Crystal record: LaBiScAlO6 (I-4)

This crystal was derived from La2ScAlO6 (I4/m; itself made from LaAlO3 by substitution) by replacing 50% of the La by Bi in an ordered pattern.

VASP relaxed the cell in PBEsol, with PBE PAW potentials (O, Al, Sc_sv, La, Bi_d), a 520 eV cutoff, Gaussian smearing of 0.02 eV. That geometry also served for rSCAN (GPAW). A copy was also relaxed with the machine-learned potential SevenNet-l3i5.

Computing times, on virtual CPUs of a shared server
Method | k-points | One run
PBEsol (VASP) | 6×6×6 | not given
rSCAN (GPAW) | 6×6×6 | 29 min on 2 CPUs
SevenNet-l3i5 | n/a | 1.2 s on 1 CPU
One run is the wall time to compute the 10-atom cell from scratch, at fixed geometry with those k-points, plus any analysis of its bands, orbitals and charges, which differs between methods.

A machine-learned potential finds that this structure, once disturbed, distorts and gains at least 14 meV per atom. Spin-orbit coupling is left out of the properties listed below, though the crystal holds Bi.

The crystal is tetragonal (I-4). Its primitive cell in POSCAR format:
LaBiScAlO6
1.0
2.7402 -2.7402 -3.9248
-2.7402 2.7402 -3.9248
2.7402 2.7402 3.9248
O Al Sc Bi La
6 1 1 1 1
Direct
0.6834 0.2047 0.8813
0.3234 0.8021 0.1187
0.7953 0.6766 0.4787
0.1979 0.3166 0.5213
0.2605 0.2605 0
0.7395 0.7395 0
0.5 0.5 0
0 0 0
0.75 0.25 0.5
0.25 0.75 0.5

At 0 K, SevenNet-l3i5 finds it unstable, with imaginary vibration at the zone centre (down to 144i cm⁻¹).

Property | Method and value
Band gap (eV) | PBEsol gives 2.33, rSCAN gives 2.77
Formation energy (eV/atom) | PBEsol gives −2.898, SevenNet-l3i5 gives −2.768
Volume per atom (Å³) | PBEsol gives 11.79, SevenNet-l3i5 gives 12.19
Harmonic-mean electron mass (m_e) | PBEsol gives 0.371
Harmonic-mean hole mass (m_e) | PBEsol gives 1.20

In PBEsol the gap is indirect; the valence edge is mainly O p; the conduction edge is mainly Bi p.